Computed properties of Pd3InSn2 (Cmcm)

The starting structure is a calculated one from the Alexandria database (agm003416285).

Method
Structure relaxed by r2SCAN in our DFT code. Also run on that structure: the hybrid HSE06 (our DFT code). Relaxed separately: PBEsol (our DFT code) and the machine-learned potential PET-OMAD-S.

Computing times, on virtual CPUs of a shared AMD EPYC server
Method | k-points | One run
r2SCAN (our DFT code) | 6×6×6 | 2.3 min on 1 CPU
r2SCAN (VASP) | 6×6×6 | not given
PBEsol (our DFT code) | 6×6×6 | 86 s on 1 CPU
r2SCAN+SOC (our DFT code) | 6×6×6 | 62 s on 6 CPUs
HSE06 (our DFT code) | 6×6×6 | 50 s on 12 CPUs
HISS (our DFT code) | 6×6×6 | 51 s on 12 CPUs
PET-OMAD-S | n/a | under 1 s on 1 CPU
One run is the wall time to compute the 12-atom cell from scratch, at fixed geometry with those k-points, plus any analysis of its bands, orbitals and charges, which differs between methods.

HSE06 tends to make a metal's bands too wide and its moments too large, so a GGA is often nearer to measurement. The density of states is a broadened average over interpolated bands, and can be 20% or more from the value at the Fermi level itself.

Properties
Property | r2SCAN | HSE06 | PBEsol | PET-OMAD-S
Formation energy (eV/atom) | −0.501 | n/a | −0.516 | −0.510
Volume per atom (Å³) | 20.14 | n/a | 19.76 | 19.77
Bulk modulus (GPa) | n/a | n/a | 118 | 109
Density of states within 0.4 eV of E_F (states/eV per atom) | 0.44 | 0.39 | 0.44 | n/a
Highest phonon at Γ (cm⁻¹) | n/a | n/a | 225 | 224

It has no band gap in r2SCAN, and the states at the Fermi level are mainly Sn p and Pd d. It has none in HSE06 or HISS either.

Stability
At 0 K, PET-OMAD-S finds no imaginary vibration in a supercell of 24 atoms.

Structure
data_Pd3InSn2
_symmetry_space_group_name_H-M 'Cmcm'
_symmetry_Int_Tables_number 63
_cell_length_a 12.373
_cell_length_b 7.017
_cell_length_c 5.567
_cell_angle_alpha 90
_cell_angle_beta 90
_cell_angle_gamma 90
loop_
_atom_site_label
_atom_site_fract_x
_atom_site_fract_y
_atom_site_fract_z
Pd1 0 0 0
Pd2 0.3297 0 0
In1 0 0.6587 0.25
Sn1 0.1646 0.1664 0.25